Relaxed structures: Fe2Pd8Ni

In Fe2Pd8Ni, every Ni atom was replaced by Co, Ru, Ir or Pt. Each began in the structure of Fe2Pd8Ni, and the atoms and the lattice relaxed within its symmetry.

Fe2Pd8Ni (C2/m), spin-polarized, relaxed in PBEsol (VASP):
{"group": "C2/m", "cell": {"a": 13.6, "b": 3.85, "c": 6.036, "beta": 106.14}, "sites": [["Fe", "4i", 0.2244, 0.5, 0.6463], ["Ni", "2a", 0, 0, 0], ["Pd", "4i", 0.0446, 0.5, 0.7335], ["Pd", "4i", 0.0973, 0, 0.4555], ["Pd", "4i", 0.1427, 0.5, 0.1965], ["Pd", "4i", 0.1796, 0, 0.9139]]}

Fe2Pd8Co (C2/m), spin-polarized, relaxed in PBEsol (VASP):
{"group": "C2/m", "cell": {"a": 13.63, "b": 3.85, "c": 6.032, "beta": 106.14}, "sites": [["Co", "2a", 0, 0, 0], ["Fe", "4i", 0.224, 0.5, 0.6441], ["Pd", "4i", 0.0446, 0.5, 0.7331], ["Pd", "4i", 0.0974, 0, 0.4539], ["Pd", "4i", 0.1416, 0.5, 0.194], ["Pd", "4i", 0.1798, 0, 0.914]]}

Fe2Pd8Ru (C2/m), spin-polarized, relaxed in PBEsol (VASP):
{"group": "C2/m", "cell": {"a": 13.748, "b": 3.846, "c": 6.079, "beta": 106.42}, "sites": [["Fe", "4i", 0.2236, 0.5, 0.6427], ["Pd", "4i", 0.0455, 0.5, 0.7312], ["Pd", "4i", 0.0981, 0, 0.4543], ["Pd", "4i", 0.1416, 0.5, 0.1952], ["Pd", "4i", 0.1812, 0, 0.9137], ["Ru", "2a", 0, 0, 0]]}

Fe2Pd8Ir (C2/m), spin-polarized, relaxed in PBEsol (VASP):
{"group": "C2/m", "cell": {"a": 13.747, "b": 3.856, "c": 6.088, "beta": 106.5}, "sites": [["Fe", "4i", 0.2237, 0.5, 0.6449], ["Ir", "2a", 0, 0, 0], ["Pd", "4i", 0.0458, 0.5, 0.7312], ["Pd", "4i", 0.098, 0, 0.4553], ["Pd", "4i", 0.1432, 0.5, 0.1988], ["Pd", "4i", 0.1812, 0, 0.9131]]}

Fe2Pd8Pt (C2/m), spin-polarized, relaxed in PBEsol (VASP):
{"group": "C2/m", "cell": {"a": 13.78, "b": 3.857, "c": 6.116, "beta": 106.35}, "sites": [["Fe", "4i", 0.2244, 0.5, 0.6472], ["Pd", "4i", 0.0464, 0.5, 0.7291], ["Pd", "4i", 0.0987, 0, 0.4599], ["Pd", "4i", 0.1447, 0.5, 0.2022], ["Pd", "4i", 0.182, 0, 0.9127], ["Pt", "2a", 0, 0, 0]]}
